TiNbRu4Al2 (P4/mmm)

TiNbRu4Al2 was modelled from NbRu2Al (P4/mmm; itself made from RuAl by substitution) by making a 1 + 1 superlattice of Nb and Ti (001) planes.

We optimised the atoms and lattice with plane-wave PBE in ABINIT, keeping the symmetry. We then ran r2SCAN (VASP) on the result. For comparison we relaxed it with the machine-learned potential SevenNet-0.

Computing times, on virtual CPUs of a shared server
Method | k-points | One run
PBE (ABINIT) | 11×11×3 | 2.3 min on 8 CPUs
r2SCAN (VASP) | 11×11×3 | not given
SevenNet-0 | n/a | under 1 s on 1 CPU
One run is the wall time to compute the 8-atom cell from scratch, at fixed geometry with those k-points, plus any analysis of its bands, orbitals and charges, which differs between methods.

The density of states is a broadened average over interpolated bands, and can be 20% or more from the value at the Fermi level itself. The orbitals' densities at the program's own Fermi level add up to more than the PBE density of states. Two such values in three are over 10% too low, and some by half. A review of the runs doubts the density of states, as the average over energy may be far from the value at the Fermi level itself, and can even change the other way.

The crystal is tetragonal (P4/mmm). Its primitive cell in extended XYZ format, in Å:
8
Lattice="3.0886 0 0 0 3.0886 0 0 0 12.1568" pbc="T T T"
Al 0 0 0.074
Al 0 0 6.004
Ti 0 0 3.039
Nb 0 0 9.118
Ru 1.544 1.544 1.509
Ru 1.544 1.544 7.562
Ru 1.544 1.544 4.569
Ru 1.544 1.544 10.674

At 0 K, SevenNet-0 finds no imaginary vibration in a supercell of 32 atoms.

Formation energy (eV/atom): PBE gives −0.665, SevenNet-0 gives −0.713
Volume per atom (Å³): PBE gives 14.50, SevenNet-0 gives 14.48
Bulk modulus (GPa): SevenNet-0 gives 215
Density of states within 0.4 eV of E_F (states/eV per atom): PBE gives 0.38, r2SCAN gives 0.32

It has no band gap in PBE, and the states at the Fermi level are mainly Ru d and Ru p.